Relaxed structures: SrRhIrGe2

One point defect at a time was put into SrRhIrGe2: Ge vacancy; Rh vacancy; Ge-on-Rh antisite. The perfect cell has 25 atoms. Its lattice was held, and the atoms relaxed.

A neutral Ge vacancy in SrRhIrGe2 (I-4m2), 25-atom cell, relaxed in r2SCAN:
24
Lattice="-6.2905 -2.0968 -5.4227 -2.0968 6.2905 -5.4227 2.0968 -6.2905 -5.4227" pbc="T T T"
Ir -6.28 0.02 -13.631
Rh -4.157 -2.088 -13.51
Ge -6.289 -2.03 -12.317
Sr -4.194 -4.194 -10.853
Sr -4.24 0.037 -10.859
Ge -2.085 -6.28 -9.38
Ge -2.095 -2.101 -9.376
Ge -2.098 2.101 -9.376
Ge -6.29 2.097 -9.332
Rh -2.167 -4.188 -8.166
Ir -4.204 -2.116 -8.208
Ir -0.013 -2.067 -8.084
Rh -6.327 -0.009 -8.087
Rh -2.097 0 -8.139
Ir -4.181 2.067 -8.084
Ge -0.08 -4.193 -6.894
Ge -4.195 -0.067 -6.894
Ge -4.113 4.193 -6.894
Sr -6.244 -2.134 -5.436
Sr -2.142 -2.139 -5.441
Sr -2.052 2.139 -5.441
Ge -0.012 -0.01 -3.957
Rh 0.07 -2.102 -2.743
Ir -2.097 0 -2.709

A neutral Ge vacancy in SrRhIrGe2 (I-4m2), 25-atom cell, relaxed in PBEsol:
24
Lattice="-6.2527 -2.0842 -5.3482 -2.0842 6.2527 -5.3482 2.0842 -6.2527 -5.3482" pbc="T T T"
Ir -6.242 0.051 -13.426
Rh -4.132 -2.074 -13.326
Ge -6.252 -2.012 -12.121
Sr -4.168 -4.168 -10.711
Sr -4.213 0.032 -10.705
Ge -2.074 -6.242 -9.283
Ge -2.084 -2.089 -9.279
Ge -2.084 2.089 -9.279
Ge -6.253 2.084 -9.236
Ir -4.179 -2.135 -8.077
Rh -2.174 -4.162 -8.042
Ir -0.012 -2.053 -7.975
Rh -6.289 -0.01 -7.978
Rh -2.084 0 -8.03
Ir -4.156 2.053 -7.975
Ge -0.083 -4.168 -6.771
Ge -4.169 -0.073 -6.773
Ge -4.086 4.168 -6.771
Sr -6.208 -2.116 -5.357
Sr -2.123 -2.126 -5.363
Sr -2.045 2.126 -5.363
Ge -0.011 -0.01 -3.935
Rh 0.09 -2.09 -2.694
Ir -2.084 0 -2.675

A neutral Rh vacancy in SrRhIrGe2 (I-4m2), 25-atom cell, relaxed in r2SCAN:
{"group": "I-4", "cell": {"a": 9.377, "c": 10.845}, "sites": [["Ge", "4e", 0, 0, 0.1289], ["Ge", "8g", 0.0939, 0.3134, 0.348], ["Ge", "8g", 0.0959, 0.3004, 0.6317], ["Ir", "2d", 0, 0.5, 0.75], ["Ir", "8g", 0.1011, 0.8074, 0.2494], ["Rh", "8g", 0.104, 0.799, 0.7513], ["Sr", "2b", 0, 0, 0.5], ["Sr", "8g", 0.1027, 0.3016, 0.0015]]}

A neutral Rh vacancy in SrRhIrGe2 (I-4m2), 25-atom cell, relaxed in PBEsol:
{"group": "I-4", "cell": {"a": 9.321, "c": 10.696}, "sites": [["Ge", "4e", 0, 0, 0.1273], ["Ge", "8g", 0.0931, 0.3155, 0.35], ["Ge", "8g", 0.0958, 0.3014, 0.6276], ["Ir", "2d", 0, 0.5, 0.75], ["Ir", "8g", 0.102, 0.8081, 0.2504], ["Rh", "8g", 0.1041, 0.7987, 0.7506], ["Sr", "2b", 0, 0, 0.5], ["Sr", "8g", 0.1031, 0.3004, 0.0012]]}

A neutral Ge-on-Rh antisite in SrRhIrGe2 (I-4m2), 25-atom cell, relaxed in r2SCAN:
{"group": "I-4", "cell": {"a": 9.377, "c": 10.845}, "sites": [["Ge", "2c", 0, 0.5, 0.25], ["Ge", "4e", 0, 0, 0.1281], ["Ge", "8g", 0.0969, 0.2996, 0.6316], ["Ge", "8g", 0.105, 0.2926, 0.3663], ["Ir", "2d", 0, 0.5, 0.75], ["Ir", "8g", 0.1003, 0.8066, 0.2498], ["Rh", "8g", 0.1004, 0.7973, 0.7541], ["Sr", "2b", 0, 0, 0.5], ["Sr", "8g", 0.0997, 0.3013, 0.0027]]}

A neutral Ge-on-Rh antisite in SrRhIrGe2 (I-4m2), 25-atom cell, relaxed in PBEsol:
{"group": "I-4", "cell": {"a": 9.321, "c": 10.696}, "sites": [["Ge", "2c", 0, 0.5, 0.25], ["Ge", "4e", 0, 0, 0.1264], ["Ge", "8g", 0.0973, 0.2997, 0.6287], ["Ge", "8g", 0.1051, 0.2922, 0.3705], ["Ir", "2d", 0, 0.5, 0.75], ["Ir", "8g", 0.1003, 0.8054, 0.2501], ["Rh", "8g", 0.1004, 0.7975, 0.7533], ["Sr", "2b", 0, 0, 0.5], ["Sr", "8g", 0.0993, 0.3008, 0.0025]]}
